Crystal record: PtNi4Al5 (P4/m)

The starting structure is that of NiAl (Pm-3m), with 1/5 of the Ni replaced by Pt in one ordered arrangement.

The geometry is from r2SCAN (VASP, 450 eV cutoff) under symmetry constraints. Values from the machine-learned potential SevenNet-l3i5 follow a separate relaxation.

Computing times, on virtual CPUs of a shared AMD EPYC server
Method | k-points | One run
r2SCAN (VASP) | 5×5×10 | not given
r2SCAN (GPAW) | 5×5×10 | 9 min on 8 CPUs
rMS-RPBEl (VASP) | 5×5×10 | not given
rSCAN (VASP) | 5×5×10 | not given
SevenNet-l3i5 | n/a | under 1 s on 1 CPU
PBEsol+DMFT (w2dynamics) | 14×6×6 | not given
One run is the wall time to compute the 10-atom cell from scratch, at fixed geometry with those k-points, plus any analysis of its bands, orbitals and charges, which differs between methods. DMFT's k-points and times are for primitive cells, which can have fewer atoms, and one run covers its bands and all the iterations of its loop.

The properties listed below are for a state with no moment on Ni. The density of states is a broadened average over interpolated bands, and can be 20% or more from the value at the Fermi level itself. The k-mesh alone can make changes of about 3% in the density of states, so its trend here is hardly resolved.

data_PtNi4Al5
_symmetry_space_group_name_H-M 'P4/m'
_symmetry_Int_Tables_number 83
_cell_length_a 6.502
_cell_length_b 6.502
_cell_length_c 2.902
_cell_angle_alpha 90
_cell_angle_beta 90
_cell_angle_gamma 90
loop_
_atom_site_label
_atom_site_fract_x
_atom_site_fract_y
_atom_site_fract_z
Al1 0.3164 0.1033 0.5
Al2 0.5 0.5 0.5
Ni1 0.2038 0.3933 0
Pt1 0 0 0

Method | Formation energy (eV/atom) | Volume per atom (Å³) | Bulk modulus (GPa) | Density of states at E_F (states/eV per atom)
r2SCAN | −0.754 | 12.27 | n/a | 0.39
SevenNet-l3i5 | −0.718 | 12.62 | 161 | n/a

It has no band gap in r2SCAN, and the states at the Fermi level are mainly Ni d. The force field EAM disagrees on the volume per atom, giving 13.72 Å³. Dynamical mean-field theory (PBEsol+DMFT in w2dynamics; U = 8.5 eV and J = 0.93 eV on Ni d) describes the paramagnet at 600 K. Such results depend on U and J. The paramagnet is a Fermi liquid. It has a mass enhancement of 1.1 and no large unscreened d moment.

At 0 K, SevenNet-l3i5 finds no imaginary vibration in a supercell of 20 atoms.